Computed properties of Sr4MnPdO6 (C2/m)

This crystal was derived from Sr2CuO3 (Immm) by replacing Cu by Mn, then replacing 50% of the Mn by Pd in an ordered pattern.

r2SCAN: meta-GGA DFT, gave the structure
PBEsol: plane-wave DFT, relaxed for itself
PET-OMat-S: machine-learned potential, relaxed for itself

Computing times, on virtual CPUs of a shared AMD EPYC server
Method | k-points | One run
r2SCAN | 7×7×7 | 2 min on 2 CPUs
PBEsol | 7×7×7 | 2.2 min on 1 CPU
r2SCAN (second run) | 7×7×7 | 83 s on 2 CPUs
HSE06 | 7×7×7 | 1.8 min on 16 CPUs
PET-OMat-S | n/a | under 1 s on 1 CPU
One run is the wall time to compute the 12-atom cell from scratch, at fixed geometry with those k-points, plus any analysis of its bands, orbitals and charges, which differs between methods.

r2SCAN often misses the gap of magnetic compounds like this one. The formation energy's elemental references include antiferromagnetic fcc Mn. The density of states is a broadened average over interpolated bands, and can be 20% or more from the value at the Fermi level itself. Bulk Sr4MnPdO6 was computed with parallel spins. At its relaxed geometry under PBEsol, the lower of two antiparallel starts ends within 15 meV per magnetic atom, so the true order is left open.

data_Sr4MnPdO6
_symmetry_space_group_name_H-M 'C2/m'
_symmetry_Int_Tables_number 12
_cell_length_a 5.291
_cell_length_b 12.823
_cell_length_c 5.292
_cell_angle_alpha 90
_cell_angle_beta 96.47
_cell_angle_gamma 90
loop_
_atom_site_label
_atom_site_fract_x
_atom_site_fract_y
_atom_site_fract_z
O1 0.2582 0 0.7354
O2 0 0.3481 0.5
O3 0 0.1631 0
Pd1 0 0 0
Mn1 0 0.5 0.5
Sr1 0 0.1484 0.5
Sr2 0 0.3533 0

At 0 K, r2SCAN finds no imaginary vibration at the zone centre.

Property | r2SCAN | PBEsol | PET-OMat-S
Formation energy (eV/atom) | −2.491 | −2.301 | n/a
Spin moment per atom (μB) | 0.33 | 0.31 | n/a
Volume per atom (Å³) | 14.87 | 14.50 | 15.60
Bulk modulus (GPa) | n/a | 107 | 94
Density of states within 0.4 eV of E_F (states/eV per atom) | 0.13 | 0.15 | n/a

It has no band gap in r2SCAN, and the states at the Fermi level are mainly Mn d and Pd d. PBEsol+DMFT in the program w2dynamics has no result, as it moved more charge than its fixed density allows.